Relaxed structures: InGa5TeSe5

Sheets with different numbers of layers were taken from layered InGa5TeSe5, stacked as in the bulk. Each sheet stands free in vacuum, and its atoms and in-plane lattice relaxed.

InGa5TeSe5 (Cm), relaxed in HSE06+D3 (VASP):
{"group": "Cm", "cell": {"a": 16.905, "b": 3.858, "c": 12.222, "beta": 125.76}, "sites": [["Ga", "2a", 0.0654, 0, 0.984], ["Ga", "2a", 0.1038, 0.5, 0.3512], ["Ga", "2a", 0.2348, 0.5, 0.3196], ["Ga", "2a", 0.4044, 0, 0.6452], ["Ga", "2a", 0.4388, 0.5, 0.0235], ["In", "2a", 0.2638, 0, 0.6746], ["Se", "2a", 0.071, 0.5, 0.8593], ["Se", "2a", 0.1353, 0.5, 0.5723], ["Se", "2a", 0.2361, 0, 0.1919], ["Se", "2a", 0.4082, 0.5, 0.5204], ["Se", "2a", 0.4919, 0.5, 0.2571], ["Te", "2a", 0.3106, 0, 0.9349]]}

InGa5TeSe5 (Cm), relaxed in rVV10 (our DFT code):
{"group": "Cm", "cell": {"a": 16.538, "b": 3.949, "c": 12.245, "beta": 124.11}, "sites": [["Ga", "2a", 0.0631, 0, 0.9754], ["Ga", "2a", 0.0927, 0.5, 0.3561], ["Ga", "2a", 0.2636, 0, 0.6809], ["Ga", "2a", 0.3995, 0, 0.6483], ["Ga", "2a", 0.4319, 0.5, 0.016], ["In", "2a", 0.2384, 0.5, 0.3252], ["Se", "2a", 0.014, 0, 0.7418], ["Se", "2a", 0.0866, 0, 0.4819], ["Se", "2a", 0.2584, 0.5, 0.8084], ["Se", "2a", 0.3701, 0, 0.4259], ["Se", "2a", 0.4238, 0, 0.1422], ["Te", "2a", 0.1939, 0.5, 0.064]]}

InGa5TeSe5 (Cm), relaxed in r2SCAN+rVV10 (our DFT code):
{"group": "Cm", "cell": {"a": 16.645, "b": 3.853, "c": 12.118, "beta": 125.23}, "sites": [["Ga", "2a", 0.0616, 0, 0.9763], ["Ga", "2a", 0.0942, 0.5, 0.3556], ["Ga", "2a", 0.2652, 0, 0.6801], ["Ga", "2a", 0.3974, 0, 0.6481], ["Ga", "2a", 0.4339, 0.5, 0.016], ["In", "2a", 0.2365, 0.5, 0.326], ["Se", "2a", 0.0103, 0, 0.7425], ["Se", "2a", 0.0898, 0, 0.481], ["Se", "2a", 0.2622, 0.5, 0.8079], ["Se", "2a", 0.367, 0, 0.4265], ["Se", "2a", 0.427, 0, 0.1412], ["Te", "2a", 0.1911, 0.5, 0.0648]]}

A sheet of InGa5TeSe5 (Cm), 1 layer, relaxed in HSE06+D3 (VASP):
12
Lattice="10.1807 0 0 -0.7306 3.7871 0 0 0 18.1812" pbc="T T F"
Se 5.07 2.942 6.544
Se 2.176 0.42 6.676
Se 8.748 1.688 6.65
Ga 6.522 1.258 7.655
Ga 2.931 2.529 7.762
Ga 9.444 3.786 7.804
Ga 2.928 2.529 10.222
Ga 0.065 0.012 10.261
In 6.466 1.247 10.263
Se 2.229 0.43 11.31
Se 4.922 2.913 11.558
Te 8.836 1.705 11.685

A sheet of InGa5TeSe5 (Cm), 1 layer, relaxed in rVV10 (our DFT code):
12
Lattice="10.3783 -0.0021 0 -0.7455 3.8646 0 0 0 18.1812" pbc="T T F"
Se 5.167 3.001 6.499
Se 2.218 0.428 6.635
Se 8.921 1.721 6.607
Ga 6.65 1.283 7.634
Ga 2.986 2.58 7.75
Ga 9.627 3.861 7.794
Ga 2.984 2.58 10.236
Ga 0.064 0.012 10.278
In 6.593 1.272 10.278
Se 2.272 0.438 11.349
Se 5.015 2.972 11.604
Te 9.009 1.738 11.727

A sheet of InGa5TeSe5 (Cm), 1 layer, relaxed in r2SCAN+D3(BJ) (our DFT code):
12
Lattice="10.1631 -0.0017 0 -0.7299 3.7838 0 0 0 18.1812" pbc="T T F"
Se 5.059 2.938 6.545
Se 2.173 0.419 6.69
Se 8.736 1.685 6.657
Ga 6.51 1.256 7.654
Ga 2.929 2.527 7.775
Ga 9.427 3.781 7.817
In 6.451 1.244 10.249
Ga 2.927 2.527 10.215
Ga 0.062 0.012 10.255
Se 2.226 0.429 11.297
Se 4.911 2.91 11.559
Te 8.821 1.702 11.678

A sheet of InGa5TeSe5 (Cm), 2 layers, relaxed in HSE06+D3 (VASP):
24
Lattice="10.183 0.0003 0 -0.7306 3.7873 0 0 0 26.3722" pbc="T T F"
Se 5.063 2.941 6.43
Se 8.744 1.687 6.532
Se 2.178 0.42 6.56
Ga 6.517 1.257 7.538
Ga 2.926 2.529 7.653
Ga 9.446 3.786 7.68
Ga 0.065 0.013 10.135
In 6.461 1.246 10.144
Ga 2.92 2.527 10.115
Se 2.222 0.429 11.204
Se 4.921 2.913 11.44
Te 8.834 1.704 11.547
Se 4.353 0.84 14.854
Se 0.736 2.106 14.986
Se 7.299 3.372 14.967
Ga 5.069 2.942 15.965
Ga 2.219 0.428 16.072
Ga 8.735 1.685 16.111
Ga 2.212 0.427 18.531
Ga 8.802 1.698 18.568
In 5.018 2.932 18.572
Se 0.782 2.115 19.618
Se 4.206 0.811 19.868
Te 7.39 3.39 19.988

A sheet of InGa5TeSe5 (Cm), 2 layers, relaxed in rVV10 (our DFT code):
24
Lattice="10.397 -0.002 0 -0.7468 3.8712 0 0 0 26.3722" pbc="T T F"
Se 5.164 3.004 6.488
Se 2.23 0.43 6.63
Se 8.933 1.723 6.595
Ga 6.655 1.284 7.612
Ga 2.988 2.584 7.753
Ga 9.648 3.869 7.772
Ga 2.981 2.583 10.246
Ga 0.07 0.014 10.253
In 6.596 1.272 10.253
Se 2.267 0.437 11.362
Se 5.031 2.978 11.591
Te 9.018 1.74 11.68
Se 4.439 0.856 14.699
Se 0.754 2.153 14.838
Se 7.447 3.444 14.82
Ga 5.168 3.005 15.84
Ga 2.265 0.437 15.956
Ga 8.918 1.72 15.995
Ga 2.257 0.435 18.443
Ga 8.986 1.733 18.479
In 5.119 2.995 18.484
Se 0.796 2.161 19.554
Se 4.29 0.828 19.812
Te 7.546 3.463 19.921

A sheet of InGa5TeSe5 (Cm), 2 layers, relaxed in r2SCAN+D3(BJ) (our DFT code):
24
Lattice="10.1667 -0.0015 0 -0.7301 3.7846 0 0 0 26.3722" pbc="T T F"
Se 5.053 2.937 6.509
Se 8.736 1.685 6.619
Se 2.18 0.421 6.657
Ga 6.508 1.255 7.611
Ga 2.927 2.527 7.751
Ga 9.434 3.783 7.773
Ga 0.068 0.013 10.208
In 6.447 1.244 10.203
Ga 2.921 2.526 10.196
Se 2.22 0.428 11.281
Se 4.918 2.911 11.522
Te 8.819 1.701 11.613
Se 4.339 0.837 14.773
Se 0.735 2.104 14.919
Se 7.284 3.368 14.894
Ga 5.053 2.938 15.883
Ga 2.216 0.427 16.006
Ga 8.718 1.682 16.042
Ga 2.211 0.426 18.446
Ga 8.784 1.694 18.479
In 5.001 2.928 18.477
Se 0.778 2.113 19.526
Se 4.195 0.809 19.79
Te 7.376 3.386 19.898

A sheet of InGa5TeSe5 (Cm), 2 layers, relaxed in r2SCAN+rVV10 (our DFT code):
24
Lattice="10.1574 -0.0017 0 -0.7295 3.7817 0 0 0 26.3722" pbc="T T F"
Se 5.047 2.935 6.502
Se 8.728 1.684 6.613
Se 2.177 0.42 6.653
Ga 6.501 1.254 7.606
Ga 2.924 2.525 7.749
Ga 9.423 3.779 7.771
Ga 0.065 0.012 10.205
In 6.44 1.242 10.198
Ga 2.92 2.524 10.194
Se 2.217 0.428 11.28
Se 4.915 2.909 11.523
Te 8.809 1.699 11.615
Se 4.335 0.836 14.77
Se 0.735 2.103 14.92
Se 7.278 3.365 14.891
Ga 5.049 2.935 15.884
Ga 2.216 0.427 16.012
Ga 8.71 1.68 16.045
Ga 2.21 0.426 18.451
Ga 8.775 1.693 18.482
In 4.997 2.925 18.478
Se 0.778 2.111 19.533
Se 4.194 0.809 19.796
Te 7.368 3.383 19.903
